Relaxed structures: IrIn3

In IrIn3, one In atom in 24 (8-fold site) was replaced by Al, Ge or Ag. All runs used one cell of 32 atoms, in which the atoms and the lattice relaxed.

Al substituting for In (8-fold site) in IrIn3 (P42/mnm), 1 in 24, relaxed in r2SCAN:
32
Lattice="-7.0445 7.0445 0 -7.0136 -7.0136 0.0566 7 -0.0445 7.1651" pbc="T T T"
Ir -5.919 1.125 0.033
In -7.023 -3.497 0.069
Ir -8.148 -1.104 0.074
In -10.542 0.021 0.069
Ir -5.823 -5.823 0.215
In -2.617 -2.617 1.564
In -5.966 -1.036 1.778
In -8.081 1.079 1.778
In -1.052 1.055 1.766
In -5.989 5.992 1.766
In -9.545 -2.501 1.879
Al -4.595 -4.595 1.995
In -4.678 2.366 2.016
Ir -2.494 -4.632 3.538
Ir -4.632 -2.494 3.538
In -0.114 -3.408 3.583
In -3.408 -0.114 3.583
In 3.463 -0.028 3.576
Ir -2.448 2.376 3.623
In -0.028 3.463 3.576
Ir -4.669 4.596 3.623
In 2.444 2.444 5.343
In -2.457 4.588 5.312
In -0.981 -5.979 5.382
In -2.497 -2.497 5.36
In -5.979 -0.981 5.382
In 1.032 -1.088 5.482
In -1.088 1.032 5.482
In -4.548 2.497 5.468
In 3.547 0.069 7.161
In 0.069 3.547 7.161
Ir -1.104 5.941 7.153

Al substituting for In (8-fold site) in IrIn3 (P42/mnm), 1 in 24, relaxed in PBEsol:
32
Lattice="-7.0043 7.0043 0 -6.9731 -6.9731 0.0564 6.9597 -0.0446 7.1102" pbc="T T T"
Ir -5.911 1.094 0.019
In -6.941 -3.455 0.085
Ir -8.076 -1.071 0.057
In -10.459 0.063 0.085
Ir -5.817 -5.817 0.185
In -2.59 -2.59 1.572
In -9.493 -2.488 1.818
In -5.924 -1.027 1.785
In -8.031 1.081 1.785
In -1.051 1.063 1.763
In -5.942 5.953 1.763
Al -4.596 -4.596 1.994
In -4.658 2.346 1.969
Ir -2.49 -4.59 3.53
Ir -4.59 -2.49 3.53
In -0.046 3.48 3.54
In -3.524 6.958 3.54
In -0.106 -3.392 3.552
In -3.392 -0.106 3.552
Ir -2.457 2.387 3.586
Ir -4.617 4.547 3.586
In -2.477 -2.477 5.336
In 2.395 2.395 5.28
In -2.436 4.568 5.278
In -1 -5.919 5.374
In 1.043 -1.091 5.42
In -5.919 -1 5.374
In -1.091 1.043 5.42
In -4.554 2.45 5.389
In 3.514 0.05 7.113
In 0.05 3.514 7.113
Ir -1.083 5.921 7.104

Al substituting for In (8-fold site) in IrIn3 (P42/mnm), 1 in 24, relaxed in HSE06:
32
Lattice="-7.0324 7.0324 0 -6.9992 -6.9992 0.0537 6.9882 -0.0442 7.147" pbc="T T T"
Ir -5.923 1.109 0.021
In -6.964 -3.466 0.079
Ir -8.116 -1.084 0.053
In -10.498 0.068 0.079
Ir -5.817 -5.817 0.204
In -2.561 -2.561 1.654
In -9.513 -2.481 1.849
In -5.952 -1.027 1.786
In -8.06 1.081 1.786
In -1.056 1.06 1.759
In -5.972 5.977 1.759
In -4.646 2.386 1.945
Al -4.593 -4.593 2.002
Ir -2.488 -4.616 3.544
Ir -4.616 -2.488 3.544
In -0.088 -3.433 3.582
In -3.433 -0.088 3.582
Ir -2.453 2.387 3.598
In -0.039 3.479 3.556
Ir -4.645 4.58 3.598
In -3.553 6.994 3.556
In 2.413 2.413 5.31
In -2.464 4.568 5.307
In -1.005 -5.958 5.402
In -2.494 -2.494 5.366
In 1.036 -1.083 5.436
In -5.958 -1.005 5.402
In -1.083 1.036 5.436
In -4.582 2.45 5.389
In 3.517 0.028 7.143
In 0.028 3.517 7.143
Ir -1.105 5.927 7.137

Ge substituting for In (8-fold site) in IrIn3 (P42/mnm), 1 in 24, relaxed in r2SCAN:
32
Lattice="-7.04 7.04 0 -7.0051 -7.0051 0.0737 6.9847 -0.0553 7.1834" pbc="T T T"
In -6.995 -3.464 0.071
Ir -8.127 -1.087 0.139
In -10.504 0.045 0.071
Ir -5.94 1.1 0.078
Ir -5.804 -5.804 0.178
In -2.611 -2.611 1.574
In -1.074 1.064 1.699
In -5.976 5.966 1.699
Ge -4.485 -4.485 1.897
In -9.526 -2.486 1.919
In -5.991 -1.026 1.904
In -8.066 1.049 1.904
In -4.652 2.388 1.987
In -0.149 -3.352 3.549
In -3.352 -0.149 3.549
Ir -2.502 -4.616 3.63
Ir -4.616 -2.502 3.63
In 3.291 0.059 3.611
Ir -2.427 2.359 3.626
In 0.059 3.291 3.611
Ir -4.681 4.613 3.626
In -2.429 4.611 5.22
In -4.615 2.425 5.342
In -1.003 -5.979 5.422
In -2.473 -2.473 5.425
In -5.979 -1.003 5.422
In 1.012 -1.103 5.522
In -1.103 1.012 5.522
In 2.483 2.483 5.513
Ir -1.133 5.907 7.136
In 3.482 -0.023 7.189
In -0.023 3.482 7.189

Ge substituting for In (8-fold site) in IrIn3 (P42/mnm), 1 in 24, relaxed in PBEsol:
32
Lattice="-7.0037 7.0037 0 -6.964 -6.964 0.0784 6.9434 -0.0603 7.1093" pbc="T T T"
Ir -5.918 1.086 0.033
In -6.937 -3.437 0.078
Ir -8.061 -1.058 0.106
In -10.44 0.066 0.078
Ir -5.797 -5.797 0.173
In -2.685 -2.685 1.445
In -1.07 1.074 1.724
In -5.929 5.934 1.724
In -9.502 -2.499 1.818
In -5.943 -1.025 1.85
In -8.029 1.061 1.85
In -4.678 2.326 1.996
Ge -4.638 -4.638 2.099
In -0.125 -3.357 3.499
In -3.357 -0.125 3.499
Ir -2.491 -4.576 3.565
Ir -4.576 -2.491 3.565
In 3.378 0 3.602
Ir -2.448 2.382 3.583
In 0 3.378 3.602
Ir -4.621 4.556 3.583
In -2.396 4.607 5.2
In -2.415 -2.415 5.302
In -1.007 -5.914 5.389
In 1.024 -1.102 5.43
In -5.914 -1.007 5.389
In -1.102 1.024 5.43
In -4.543 2.461 5.384
In 2.494 2.494 5.471
In 3.472 -0.014 7.124
In -0.014 3.472 7.124
Ir -1.095 5.909 7.101

Ge substituting for In (8-fold site) in IrIn3 (P42/mnm), 1 in 24, relaxed in HSE06:
32
Lattice="-7.0286 7.0286 0 -6.9911 -6.9911 0.0741 6.9717 -0.0569 7.1565" pbc="T T T"
In -6.979 -3.455 0.073
Ir -8.103 -1.075 0.112
In -10.484 0.05 0.073
Ir -5.929 1.099 0.055
Ir -5.797 -5.797 0.204
In -2.601 -2.601 1.581
In -1.072 1.063 1.729
In -5.966 5.957 1.729
Ge -4.515 -4.515 1.949
In -9.502 -2.473 1.894
In -5.965 -1.025 1.863
In -8.053 1.063 1.863
In -4.639 2.39 1.953
In -0.124 -3.384 3.55
In -3.384 -0.124 3.55
Ir -2.497 -4.608 3.602
Ir -4.608 -2.497 3.602
In 3.362 0.014 3.586
Ir -2.442 2.373 3.615
In 0.014 3.362 3.586
Ir -4.656 4.587 3.615
In -4.618 2.411 5.338
In -2.442 4.587 5.256
In -1.012 -5.961 5.422
In -2.473 -2.473 5.398
In -5.961 -1.012 5.422
In 2.447 2.447 5.432
In 1.02 -1.098 5.477
In -1.098 1.02 5.477
Ir -1.119 5.91 7.132
In 3.485 -0.008 7.161
In -0.008 3.485 7.161

Ag substituting for In (8-fold site) in IrIn3 (P42/mnm), 1 in 24, relaxed in r2SCAN:
32
Lattice="-6.9999 6.9999 0 -7.0522 -7.0522 -0.0568 7.0552 0.0553 7.3019" pbc="T T T"
Ir -8.126 -1.126 0
In -3.569 -0.098 -0.011
Ir -5.924 1.076 0.019
In -7.098 3.431 -0.011
In -6.776 -3.481 0.104
In -10.48 0.224 0.104
In -1.077 1.078 1.642
In -5.922 5.923 1.642
Ag -4.622 -4.622 1.847
In -2.586 -2.586 1.8
In -9.49 -2.491 1.796
In -5.969 -1.055 1.826
In -8.054 1.031 1.826
In -4.555 2.444 1.871
In -3.686 -6.897 3.482
In -6.897 -3.686 3.482
In -0.025 -3.417 3.628
In -3.417 -0.025 3.628
Ir -2.34 2.398 3.606
Ir -4.602 4.659 3.606
Ir -2.381 -4.581 3.681
Ir -4.581 -2.381 3.681
In -2.354 4.646 5.241
In -4.569 2.431 5.294
In 2.484 2.484 5.439
In -1.107 -5.925 5.526
In -2.435 -2.435 5.472
In -5.925 -1.107 5.526
In 1.082 -1.044 5.55
In -1.044 1.082 5.55
Ir -5.947 1.053 7.132
Ir -1.118 5.882 7.28

Ag substituting for In (8-fold site) in IrIn3 (P42/mnm), 1 in 24, relaxed in PBEsol:
32
Lattice="-6.9594 6.9594 0 -7.0134 -7.0134 -0.0485 7.0114 0.052 7.2322" pbc="T T T"
Ir -8.058 -1.099 0.013
In -3.54 -0.083 -0.012
Ir -5.911 1.048 0.025
In -7.042 3.42 -0.012
In -6.76 -3.471 0.109
In -10.43 0.199 0.109
In -1.084 1.076 1.643
In -5.883 5.875 1.643
In -2.575 -2.575 1.743
Ag -4.602 -4.602 1.82
In -9.423 -2.464 1.792
In -5.922 -1.059 1.823
In -8.019 1.037 1.823
In -4.548 2.412 1.863
In -3.683 -6.858 3.456
In -6.858 -3.683 3.456
Ir -2.4 -4.534 3.643
In -0.036 -3.391 3.592
Ir -4.534 -2.4 3.643
In -3.391 -0.036 3.592
Ir -2.356 2.404 3.579
Ir -4.555 4.603 3.579
In -2.323 4.636 5.195
In -4.55 2.409 5.276
In -2.41 -2.41 5.427
In 2.459 2.459 5.402
In -1.11 -5.884 5.462
In -5.884 -1.11 5.462
In 1.085 -1.054 5.495
In -1.054 1.085 5.495
Ir -5.934 1.025 7.083
Ir -1.089 5.871 7.21

Ag substituting for In (8-fold site) in IrIn3 (P42/mnm), 1 in 24, relaxed in HSE06:
32
Lattice="-6.9902 6.9902 0 -7.0391 -7.0391 -0.0568 7.0439 0.0537 7.281" pbc="T T T"
Ir -8.104 -1.114 -0.005
In -3.551 -0.077 -0.012
Ir -5.921 1.069 0.014
In -7.067 3.439 -0.012
In -6.817 -3.494 0.08
In -10.485 0.173 0.08
In -1.076 1.078 1.662
In -5.913 5.914 1.662
Ag -4.618 -4.618 1.831
In -2.567 -2.567 1.802
In -9.46 -2.47 1.804
In -5.947 -1.064 1.801
In -8.054 1.043 1.801
In -4.548 2.443 1.858
In -3.649 -6.901 3.483
In -6.901 -3.649 3.483
In -0.014 -3.431 3.617
In -3.431 -0.014 3.617
Ir -2.352 2.407 3.606
Ir -4.583 4.638 3.606
Ir -2.38 -4.569 3.666
Ir -4.569 -2.38 3.666
In -4.56 2.431 5.306
In -2.349 4.642 5.251
In -2.422 -2.422 5.442
In 2.472 2.472 5.413
In -1.104 -5.915 5.501
In -5.915 -1.104 5.501
In 1.087 -1.045 5.527
In -1.045 1.087 5.527
Ir -5.95 1.04 7.116
Ir 5.888 -1.103 7.27
